Ni3Ge5As6 (I-43m)

The starting structure is that of Ag3Ge5P6 (I-43m), with Ag replaced by Ni, and P replaced by As.

Method
VASP relaxed the atoms and the lattice in PBE, with PBE PAW potentials (Ni_pv, Ge_d, As), a 520 eV cutoff, Gaussian smearing of 0.1 eV and 4×4×4 k-points along the computed cell's own vectors. The spins are collinear and spin–orbit coupling is left out, so no moment has an orbital part. An atom's moment is the part within a sphere round it, so the atoms' moments needn't add up to the cell's.

Computing times, on virtual CPUs of a shared Intel Xeon server
Method | k-points | Work | Runs | Total CPU time
PBE (VASP) | 4×4×4 | 1 cell of 28 atoms, relaxed | 5 | 5.6 h
A total includes any relaxation, mostly from another method's geometry, and further runs for band edges, spin states, other properties or references, whose cells and meshes can differ.

A machine-learned potential finds that the relaxed structure, once disturbed, distorts and gains about 5 meV per atom or more. The PBE formation energy is against the pure elements, each relaxed by the same method, and has no fitted corrections. In a test on known compounds, such values lay typically 0.05 eV per atom from measured enthalpies, and over 0.18 in one case of ten.

Structure
The crystal is cubic (I-43m). Its 28-atom cell in JSON:
{"lattice_angstrom": [[-5.0958, 5.0958, 5.0958], [5.0958, -5.0958, 5.0958], [5.0958, 5.0958, -5.0958]], "species": ["Ni", "Ni", "Ni", "Ni", "Ni", "Ni", "Ge", "Ge", "Ge", "Ge", "Ge", "Ge", "Ge", "Ge", "Ge", "Ge", "As", "As", "As", "As", "As", "As", "As", "As", "As", "As", "As", "As"], "fractional": [[0.0, 0.1796, 0.1796], [0.1796, 0.1796, 0.0], [0.8204, 0.8204, 0.0], [0.1796, 0.0, 0.1796], [0.8204, 0.0, 0.8204], [0.0, 0.8204, 0.8204], [0.25, 0.5, 0.75], [0.25, 0.75, 0.5], [0.75, 0.25, 0.5], [0.5, 0.25, 0.75], [0.3591, 0.0, 0.0], [0.6409, 0.6409, 0.6409], [0.0, 0.0, 0.3591], [0.0, 0.3591, 0.0], [0.5, 0.75, 0.25], [0.75, 0.5, 0.25], [0.5395, 0.7872, 0.0], [0.2128, 0.7523, 0.2128], [0.0, 0.5395, 0.7872], [0.2477, 0.4605, 0.4605], [0.7872, 0.0, 0.5395], [0.5395, 0.0, 0.7872], [0.7523, 0.2128, 0.2128], [0.4605, 0.4605, 0.2477], [0.2128, 0.2128, 0.7523], [0.7872, 0.5395, 0.0], [0.0, 0.7872, 0.5395], [0.4605, 0.2477, 0.4605]]}

Spin moments in μB, in the same order of atoms:
PBE: 0.00 0.00 0.00 0.00 0.00 0.00 0.00 0.00 0.00 0.00 0.00 0.00 0.00 0.00 0.00 0.00 0.00 0.00 0.00 0.00 0.00 0.00 0.00 0.00 0.00 0.00 0.00 0.00

Results
Property | Method and value
Net spin moment of the 28-atom cell | PBE gives 0.00 μB
Formation energy | PBE gives 0.042 eV/atom
Volume | PBE gives 18.90 Å³ per atom

In PBE the state given has no atom with a moment of 0.1 μB or more, and no gap or one of under 0.1 eV. Its spins started with sizes of 1.5 μB on Ni. The crystal was first relaxed from a start with parallel spins, and two other patterns of signs were then tried at that geometry. Both ended with much the same moments as the first. An order that wasn't tried may lie lower. The relaxation kept the symmetry of the atoms and their starting spins. Any distortions of under 0.02 Å were then averaged out.

As the formation energy is positive, the crystal is unstable against its elements in this method.